Crystal record: CsRbW4O12 (F-43m)

This crystal was modelled from CsW2O6 (Fd-3m) by replacing 50% of the Cs by Rb in an ordered pattern.

The geometry is from PBEsol (VASP, 520 eV cutoff) under symmetry constraints. Values from the machine-learned potential PET-MAD-S 1.6 follow a separate relaxation.

Computing times, on virtual CPUs of a shared server
Method | k-points | One run
PBEsol (VASP) | 6×6×6 | not given
r2SCAN (GPAW) | 6×6×6 | 8.6 min on 8 CPUs
PET-MAD-S 1.6 | n/a | under 1 s on 1 CPU
One run is the wall time to compute the 18-atom cell from scratch, at fixed geometry with those k-points, plus any analysis of its bands, orbitals and charges, which differs between methods.

A machine-learned potential finds that this structure, once disturbed, distorts and gains at least 12 meV per atom. The density of states is a broadened average over interpolated bands, and can be 20% or more from the value at the Fermi level itself. The orbitals' densities at the program's own Fermi level add up to more than the PBEsol density of states. Two such values in three are over 10% too low, and some by half. A review of the runs doubts the density of states, as the average over energy may be centred away from the program's own Fermi level. A review of the runs doubts the density of states, as the average over energy may be far from the value at the Fermi level itself, and can even change the other way.

Cubic, F-43m (No. 216), with a = 10.336 Å
O 24g (0.0651, 1/4, 1/4), 24f (0, 0, 0.3143)
Rb 4a (0, 0, 0)
Cs 4d (1/4, 1/4, 3/4)
W 16e (0.1250, 0.1250, 0.3750)

Property | PBEsol | PET-MAD-S 1.6
Formation energy (eV/atom) | −2.224 | n/a
Volume per atom (Å³) | 15.34 | 15.21
Density of states within 0.4 eV of E_F (states/eV per atom) | 0.50 | n/a

It has no band gap in PBEsol, and the states at the Fermi level are mainly W d.

At 0 K, PET-MAD-S 1.6 finds it unstable, with imaginary vibration at the zone centre (down to 28i cm⁻¹).